Relaxed structures: VGa3

In VGa3, every Ga atom was replaced by Zn or Sn. Each began in the structure of VGa3, and the atoms and the lattice relaxed within its symmetry.

VGa3 (I4/mmm), relaxed in r2SCAN+D3(BJ)-ATM:
{"group": "I4/mmm", "cell": {"a": 3.685, "c": 8.375}, "sites": [["Ga", "2b", 0, 0, 0.5], ["Ga", "4d", 0, 0.5, 0.25], ["V", "2a", 0, 0, 0]]}

VZn3 (Fm-3m), spin-polarized, relaxed in PBEsol:
{"group": "Fm-3m", "cell": {"a": 6.036}, "sites": [["V", "4a", 0, 0, 0], ["Zn", "4b", 0, 0, 0.5], ["Zn", "8c", 0.25, 0.25, 0.25]]}

VZn3 (Fm-3m), spin-polarized, relaxed in r2SCAN+D3(BJ)-ATM:
{"group": "Fm-3m", "cell": {"a": 6.063}, "sites": [["V", "4a", 0, 0, 0], ["Zn", "4b", 0, 0, 0.5], ["Zn", "8c", 0.25, 0.25, 0.25]]}

VZn3 (Fm-3m), spin-polarized, relaxed in HISS:
{"group": "Fm-3m", "cell": {"a": 6.191}, "sites": [["V", "4a", 0, 0, 0], ["Zn", "4b", 0, 0, 0.5], ["Zn", "8c", 0.25, 0.25, 0.25]]}

VZn3 (Fm-3m), spin-polarized, relaxed in HSE06:
{"group": "Fm-3m", "cell": {"a": 6.189}, "sites": [["V", "4a", 0, 0, 0], ["Zn", "4b", 0, 0, 0.5], ["Zn", "8c", 0.25, 0.25, 0.25]]}

VSn3 (I4/mmm), spin-polarized, relaxed in PBEsol:
{"group": "I4/mmm", "cell": {"a": 4.484, "c": 8.853}, "sites": [["Sn", "2b", 0, 0, 0.5], ["Sn", "4d", 0, 0.5, 0.25], ["V", "2a", 0, 0, 0]]}

VSn3 (I4/mmm), spin-polarized, relaxed in r2SCAN+D3(BJ)-ATM:
{"group": "I4/mmm", "cell": {"a": 4.521, "c": 8.93}, "sites": [["Sn", "2b", 0, 0, 0.5], ["Sn", "4d", 0, 0.5, 0.25], ["V", "2a", 0, 0, 0]]}

VSn3 (I4/mmm), spin-polarized, relaxed in HISS:
{"group": "I4/mmm", "cell": {"a": 4.625, "c": 8.859}, "sites": [["Sn", "2b", 0, 0, 0.5], ["Sn", "4d", 0, 0.5, 0.25], ["V", "2a", 0, 0, 0]]}

VSn3 (I4/mmm), spin-polarized, relaxed in HSE06:
{"group": "I4/mmm", "cell": {"a": 4.618, "c": 8.811}, "sites": [["Sn", "2b", 0, 0, 0.5], ["Sn", "4d", 0, 0.5, 0.25], ["V", "2a", 0, 0, 0]]}
